Relaxed structures: Co2PdNi3

Films of Co2PdNi3 were cut with (010) or (100) faces. Each has the bulk's composition, and bare surfaces. Indices refer to the conventional cell of the ordered crystal (C2/m). On the hexagonal axes of the simpler crystal in which Co and Pd aren't told apart, (010) is of the type {11-20}. The in-plane lattice was held at the bulk's, and all atoms relaxed.

Co2PdNi3 (C2/m), spin-polarized, relaxed in PBEsol:
{"group": "C2/m", "cell": {"a": 4.348, "b": 7.568, "c": 4.321, "beta": 109.18}, "sites": [["Co", "4g", 0, 0.3332, 0], ["Ni", "2d", 0, 0.5, 0.5], ["Ni", "4h", 0, 0.1758, 0.5], ["Pd", "2a", 0, 0, 0]]}

The (010) surface of Co2PdNi3 (C2/m), 11.4 Å film, spin-polarized, relaxed in r2SCAN:
18
Lattice="4.3254 0.0346 0 -1.3967 4.127 0 0 0 23.2287" pbc="T T F"
Co 0 0 6.591
Ni 1.464 2.081 6.629
Pd -0.698 2.064 7.721
Ni 2.163 0.017 7.76
Co 0 0 9.08
Ni 1.464 2.081 9.121
Ni 2.163 0.017 10.27
Co -0.698 2.064 10.315
Pd 0 0 11.614
Ni 1.464 2.081 11.614
Co -0.698 2.064 12.914
Ni 2.163 0.017 12.959
Co 0 0 14.149
Ni 1.464 2.081 14.108
Ni 2.163 0.017 15.469
Pd -0.698 2.064 15.507
Co 0 0 16.638
Ni 1.464 2.081 16.599

The (010) surface of Co2PdNi3 (C2/m), 11.4 Å film, spin-polarized, relaxed in PBEsol:
18
Lattice="4.3214 0.0001 0 -1.4282 4.1066 0 0 0 23.2287" pbc="T T F"
Co 0 0 6.718
Ni 1.447 2.053 6.686
Ni 2.161 0 7.797
Pd -0.714 2.053 7.777
Co 0 0 9.101
Ni 1.447 2.053 9.169
Ni 2.161 0 10.296
Co -0.714 2.053 10.348
Pd 0 0 11.614
Ni 1.447 2.053 11.614
Ni 2.161 0 12.933
Co -0.714 2.053 12.881
Co 0 0 14.128
Ni 1.447 2.053 14.059
Ni 2.161 0 15.431
Pd -0.714 2.053 15.452
Co 0 0 16.51
Ni 1.447 2.053 16.543

The (100) surface of Co2PdNi3 (C2/m), 8.2 Å film, spin-polarized, relaxed in r2SCAN:
24
Lattice="7.6611 0 0 0 4.3254 0 0 0 19.16" pbc="T T F"
Pd 3.831 3.615 6.268
Ni 2.447 1.444 6.532
Ni 5.214 1.444 6.532
Ni 0 1.452 6.608
Co 1.251 3.641 6.555
Co 6.41 3.641 6.555
Co 2.587 2.926 8.414
Co 5.074 2.926 8.414
Ni 3.831 0.697 8.462
Ni 1.364 0.786 8.588
Ni 6.297 0.786 8.588
Pd 0 2.95 8.659
Pd 3.831 2.126 10.501
Ni 2.466 4.291 10.572
Ni 5.195 4.291 10.572
Ni 0 0.055 10.699
Co 1.243 2.151 10.746
Co 6.418 2.151 10.746
Co 2.58 1.436 12.605
Co 5.081 1.436 12.605
Ni 1.383 3.633 12.628
Ni 3.831 3.625 12.552
Ni 6.278 3.633 12.628
Pd 0 1.461 12.892

The (100) surface of Co2PdNi3 (C2/m), 8.2 Å film, spin-polarized, relaxed in PBEsol:
24
Lattice="7.568 0 0 0 4.3214 0 0 0 19.16" pbc="T T F"
Pd 3.784 3.61 6.358
Ni 0 1.425 6.591
Ni 2.438 1.45 6.563
Ni 5.13 1.45 6.563
Co 1.235 3.625 6.571
Co 6.333 3.625 6.571
Ni 3.784 0.71 8.508
Co 2.536 2.913 8.481
Co 5.032 2.913 8.481
Ni 1.327 0.752 8.581
Ni 6.241 0.752 8.581
Pd 0 2.911 8.617
Pd 3.784 2.162 10.543
Ni 2.457 4.321 10.579
Ni 5.111 4.321 10.579
Ni 0 0.041 10.652
Co 1.248 2.159 10.679
Co 6.32 2.159 10.679
Co 2.549 1.447 12.589
Co 5.019 1.447 12.589
Ni 1.346 3.623 12.597
Ni 3.784 3.647 12.569
Ni 6.222 3.623 12.597
Pd 0 1.462 12.802
